Relaxed structures: Zr5FeSb3

In Zr5FeSb3, one Fe atom in 4 was replaced by Mn, Co or Ni. All runs used one cell of 36 atoms, in which the atoms and the lattice relaxed.

Zr5FeSb3 (P63/mcm), spin-polarized, relaxed in HSE06 (doubtful):
{"group": "P6_3/mcm", "cell": {"a": 8.612, "c": 5.802}, "sites": [["Fe", "2b", 0, 0, 0], ["Sb", "6g", 0, 0.3824, 0.25], ["Zr", "4d", "1/3", "2/3", 0], ["Zr", "6g", 0, 0.2682, 0.75]]}

Mn substituting for Fe in Zr5FeSb3 (P63/mcm), 1 in 4, spin-polarized, relaxed in PBEsol:
{"group": "P-31m", "cell": {"a": 8.551, "c": 11.441}, "sites": [["Fe", "1b", 0, 0, 0.5], ["Fe", "2e", 0, 0, 0.249], ["Mn", "1a", 0, 0, 0], ["Sb", "6k", 0, 0.3912, 0.8749], ["Sb", "6k", 0, 0.3915, 0.3752], ["Zr", "2c", "1/3", "2/3", 0], ["Zr", "2d", "1/3", "2/3", 0.5], ["Zr", "4h", "1/3", "2/3", 0.2499], ["Zr", "6k", 0, 0.2525, 0.6245], ["Zr", "6k", 0, 0.2534, 0.1248]]}

Mn substituting for Fe in Zr5FeSb3 (P63/mcm), 1 in 4, spin-polarized, relaxed in r2SCAN (doubtful):
{"group": "P-31m", "cell": {"a": 8.652, "c": 11.62}, "sites": [["Fe", "1b", 0, 0, 0.5], ["Fe", "2e", 0, 0, 0.2464], ["Mn", "1a", 0, 0, 0], ["Sb", "6k", 0, 0.3819, 0.8759], ["Sb", "6k", 0, 0.3871, 0.3755], ["Zr", "2c", "1/3", "2/3", 0], ["Zr", "2d", "1/3", "2/3", 0.5], ["Zr", "4h", "1/3", "2/3", 0.2496], ["Zr", "6k", 0, 0.2598, 0.625], ["Zr", "6k", 0, 0.2684, 0.1287]]}

Mn substituting for Fe in Zr5FeSb3 (P63/mcm), 1 in 4, spin-polarized, relaxed in HSE06 (doubtful):
{"group": "P-31m", "cell": {"a": 8.621, "c": 11.656}, "sites": [["Fe", "1b", 0, 0, 0.5], ["Fe", "2e", 0, 0, 0.2446], ["Mn", "1a", 0, 0, 0], ["Sb", "6k", 0, 0.3781, 0.8757], ["Sb", "6k", 0, 0.3851, 0.3759], ["Zr", "2c", "1/3", "2/3", 0], ["Zr", "2d", "1/3", "2/3", 0.5], ["Zr", "4h", "1/3", "2/3", 0.2494], ["Zr", "6k", 0, 0.2647, 0.6244], ["Zr", "6k", 0, 0.2771, 0.1305]]}

Co substituting for Fe in Zr5FeSb3 (P63/mcm), 1 in 4, spin-polarized, relaxed in PBEsol:
{"group": "P-31m", "cell": {"a": 8.54, "c": 11.452}, "sites": [["Co", "1a", 0, 0, 0], ["Fe", "1b", 0, 0, 0.5], ["Fe", "2e", 0, 0, 0.2495], ["Sb", "6k", 0, 0.3927, 0.875], ["Sb", "6k", 0, 0.3932, 0.3749], ["Zr", "2c", "1/3", "2/3", 0], ["Zr", "2d", "1/3", "2/3", 0.5], ["Zr", "4h", "1/3", "2/3", 0.25], ["Zr", "6k", 0, 0.2492, 0.6252], ["Zr", "6k", 0, 0.2493, 0.1258]]}

Co substituting for Fe in Zr5FeSb3 (P63/mcm), 1 in 4, spin-polarized, relaxed in r2SCAN (doubtful):
{"group": "P-31m", "cell": {"a": 8.643, "c": 11.591}, "sites": [["Co", "1a", 0, 0, 0], ["Fe", "1b", 0, 0, 0.5], ["Fe", "2e", 0, 0, 0.251], ["Sb", "6k", 0, 0.3847, 0.3748], ["Sb", "6k", 0, 0.3878, 0.8746], ["Zr", "2c", "1/3", "2/3", 0], ["Zr", "2d", "1/3", "2/3", 0.5], ["Zr", "4h", "1/3", "2/3", 0.2504], ["Zr", "6k", 0, 0.2595, 0.1234], ["Zr", "6k", 0, 0.2624, 0.6255]]}

Co substituting for Fe in Zr5FeSb3 (P63/mcm), 1 in 4, spin-polarized, relaxed in HSE06 (doubtful):
{"group": "P-31m", "cell": {"a": 8.61, "c": 11.596}, "sites": [["Co", "1a", 0, 0, 0], ["Fe", "1b", 0, 0, 0.5], ["Fe", "2e", 0, 0, 0.2447], ["Sb", "6k", 0, 0.3815, 0.8747], ["Sb", "6k", 0, 0.3839, 0.3749], ["Zr", "2c", "1/3", "2/3", 0], ["Zr", "2d", "1/3", "2/3", 0.5], ["Zr", "4h", "1/3", "2/3", 0.2498], ["Zr", "6k", 0, 0.2654, 0.6254], ["Zr", "6k", 0, 0.2707, 0.1247]]}

Ni substituting for Fe in Zr5FeSb3 (P63/mcm), 1 in 4, spin-polarized, relaxed in PBEsol:
{"group": "P-31m", "cell": {"a": 8.539, "c": 11.455}, "sites": [["Fe", "1b", 0, 0, 0.5], ["Fe", "2e", 0, 0, 0.2455], ["Ni", "1a", 0, 0, 0], ["Sb", "6k", 0, 0.3895, 0.8754], ["Sb", "6k", 0, 0.3951, 0.3747], ["Zr", "2c", "1/3", "2/3", 0], ["Zr", "2d", "1/3", "2/3", 0.5], ["Zr", "4h", "1/3", "2/3", 0.2493], ["Zr", "6k", 0, 0.2464, 0.6243], ["Zr", "6k", 0, 0.2541, 0.1291]]}

Ni substituting for Fe in Zr5FeSb3 (P63/mcm), 1 in 4, spin-polarized, relaxed in r2SCAN (doubtful):
{"group": "P-31m", "cell": {"a": 8.637, "c": 11.598}, "sites": [["Fe", "1b", 0, 0, 0.5], ["Fe", "2e", 0, 0, 0.2537], ["Ni", "1a", 0, 0, 0], ["Sb", "6k", 0, 0.3839, 0.3745], ["Sb", "6k", 0, 0.3879, 0.8745], ["Zr", "2c", "1/3", "2/3", 0], ["Zr", "2d", "1/3", "2/3", 0.5], ["Zr", "4h", "1/3", "2/3", 0.2506], ["Zr", "6k", 0, 0.2574, 0.1233], ["Zr", "6k", 0, 0.2636, 0.6257]]}

Ni substituting for Fe in Zr5FeSb3 (P63/mcm), 1 in 4, spin-polarized, relaxed in HSE06 (doubtful):
{"group": "P-31m", "cell": {"a": 8.598, "c": 11.596}, "sites": [["Fe", "1b", 0, 0, 0.5], ["Fe", "2e", 0, 0, 0.2503], ["Ni", "1a", 0, 0, 0], ["Sb", "6k", 0, 0.381, 0.3746], ["Sb", "6k", 0, 0.3867, 0.8739], ["Zr", "2c", "1/3", "2/3", 0], ["Zr", "2d", "1/3", "2/3", 0.5], ["Zr", "4h", "1/3", "2/3", 0.2508], ["Zr", "6k", 0, 0.2612, 0.1207], ["Zr", "6k", 0, 0.2694, 0.6263]]}
